Relaxed structures: Mg2Zn6S5Se3

In Mg2Zn6S5Se3, every Zn atom was replaced by Cd or Hg. Each began in the structure of Mg2Zn6S5Se3, and the atoms and the lattice relaxed within its symmetry.

Mg2Zn6S5Se3 (P3m1), relaxed in r2SCAN (VASP):
{"group": "P3m1", "cell": {"a": 3.926, "c": 25.742}, "sites": [["Mg", "1b", "1/3", "2/3", 0.1301], ["Mg", "1b", "1/3", "2/3", 0.3768], ["S", "1b", "1/3", "2/3", 0.2253], ["S", "1b", "1/3", "2/3", 0.4721], ["S", "1b", "1/3", "2/3", 0.839], ["S", "1c", "2/3", "1/3", 0.3447], ["S", "1c", "2/3", "1/3", 0.7198], ["Se", "1a", 0, 0, 0.0905], ["Se", "1a", 0, 0, 0.5956], ["Se", "1c", "2/3", "1/3", 0.9621], ["Zn", "1a", 0, 0, 0.5005], ["Zn", "1a", 0, 0, 0.9956], ["Zn", "1b", "1/3", "2/3", 0.748], ["Zn", "1c", "2/3", "1/3", 0.2542], ["Zn", "1c", "2/3", "1/3", 0.6293], ["Zn", "1c", "2/3", "1/3", 0.8668]]}

Mg2Zn6S5Se3 (P3m1), relaxed in PBEsol (VASP):
{"group": "P3m1", "cell": {"a": 3.907, "c": 25.664}, "sites": [["Mg", "1b", "1/3", "2/3", 0.1304], ["Mg", "1b", "1/3", "2/3", 0.3774], ["S", "1b", "1/3", "2/3", 0.2258], ["S", "1b", "1/3", "2/3", 0.4729], ["S", "1b", "1/3", "2/3", 0.8388], ["S", "1c", "2/3", "1/3", 0.3445], ["S", "1c", "2/3", "1/3", 0.72], ["Se", "1a", 0, 0, 0.0896], ["Se", "1a", 0, 0, 0.5958], ["Se", "1c", "2/3", "1/3", 0.9614], ["Zn", "1a", 0, 0, 0.5008], ["Zn", "1a", 0, 0, 0.995], ["Zn", "1b", "1/3", "2/3", 0.7479], ["Zn", "1c", "2/3", "1/3", 0.2542], ["Zn", "1c", "2/3", "1/3", 0.6296], ["Zn", "1c", "2/3", "1/3", 0.8663]]}

Mg2Cd6S5Se3 (P3m1), relaxed in PBEsol (VASP):
{"group": "P3m1", "cell": {"a": 4.168, "c": 27.092}, "sites": [["Cd", "1a", 0, 0, 0.0051], ["Cd", "1a", 0, 0, 0.4913], ["Cd", "1b", "1/3", "2/3", 0.748], ["Cd", "1c", "2/3", "1/3", 0.2539], ["Cd", "1c", "2/3", "1/3", 0.6251], ["Cd", "1c", "2/3", "1/3", 0.8711], ["Mg", "1b", "1/3", "2/3", 0.1335], ["Mg", "1b", "1/3", "2/3", 0.3713], ["S", "1b", "1/3", "2/3", 0.2237], ["S", "1b", "1/3", "2/3", 0.4615], ["S", "1b", "1/3", "2/3", 0.8415], ["S", "1c", "2/3", "1/3", 0.3471], ["S", "1c", "2/3", "1/3", 0.7182], ["Se", "1a", 0, 0, 0.1022], ["Se", "1a", 0, 0, 0.5886], ["Se", "1c", "2/3", "1/3", 0.9684]]}

Mg2Hg6S5Se3 (P3m1), relaxed in PBEsol (VASP):
{"group": "P3m1", "cell": {"a": 4.204, "c": 27.204}, "sites": [["Hg", "1a", 0, 0, 0.0069], ["Hg", "1a", 0, 0, 0.4893], ["Hg", "1b", "1/3", "2/3", 0.7477], ["Hg", "1c", "2/3", "1/3", 0.254], ["Hg", "1c", "2/3", "1/3", 0.6243], ["Hg", "1c", "2/3", "1/3", 0.8718], ["Mg", "1b", "1/3", "2/3", 0.1339], ["Mg", "1b", "1/3", "2/3", 0.37], ["S", "1b", "1/3", "2/3", 0.2239], ["S", "1b", "1/3", "2/3", 0.4602], ["S", "1b", "1/3", "2/3", 0.8418], ["S", "1c", "2/3", "1/3", 0.3479], ["S", "1c", "2/3", "1/3", 0.7176], ["Se", "1a", 0, 0, 0.1043], ["Se", "1a", 0, 0, 0.5872], ["Se", "1c", "2/3", "1/3", 0.9695]]}

Mg2Cd6S5Se3 (P3m1), held on the lattice of Mg2Zn6S5Se3, relaxed in r2SCAN (VASP):
{"group": "P3m1", "cell": {"a": 3.926, "c": 25.741}, "sites": [["Cd", "1a", 0, 0, 0.009], ["Cd", "1a", 0, 0, 0.4886], ["Cd", "1b", "1/3", "2/3", 0.7484], ["Cd", "1c", "2/3", "1/3", 0.2551], ["Cd", "1c", "2/3", "1/3", 0.6247], ["Cd", "1c", "2/3", "1/3", 0.8726], ["Mg", "1b", "1/3", "2/3", 0.1346], ["Mg", "1b", "1/3", "2/3", 0.3684], ["S", "1b", "1/3", "2/3", 0.2236], ["S", "1b", "1/3", "2/3", 0.4576], ["S", "1b", "1/3", "2/3", 0.8418], ["S", "1c", "2/3", "1/3", 0.3485], ["S", "1c", "2/3", "1/3", 0.7175], ["Se", "1a", 0, 0, 0.1055], ["Se", "1a", 0, 0, 0.5852], ["Se", "1c", "2/3", "1/3", 0.9693]]}

Mg2Cd6S5Se3 (P3m1), held on the lattice of Mg2Zn6S5Se3, relaxed in PBEsol (VASP):
{"group": "P3m1", "cell": {"a": 3.907, "c": 25.664}, "sites": [["Cd", "1a", 0, 0, 0.0084], ["Cd", "1a", 0, 0, 0.4888], ["Cd", "1b", "1/3", "2/3", 0.7482], ["Cd", "1c", "2/3", "1/3", 0.2555], ["Cd", "1c", "2/3", "1/3", 0.6249], ["Cd", "1c", "2/3", "1/3", 0.8721], ["Mg", "1b", "1/3", "2/3", 0.135], ["Mg", "1b", "1/3", "2/3", 0.3686], ["S", "1b", "1/3", "2/3", 0.2243], ["S", "1b", "1/3", "2/3", 0.4582], ["S", "1b", "1/3", "2/3", 0.8414], ["S", "1c", "2/3", "1/3", 0.3488], ["S", "1c", "2/3", "1/3", 0.7175], ["Se", "1a", 0, 0, 0.1047], ["Se", "1a", 0, 0, 0.5854], ["Se", "1c", "2/3", "1/3", 0.9687]]}
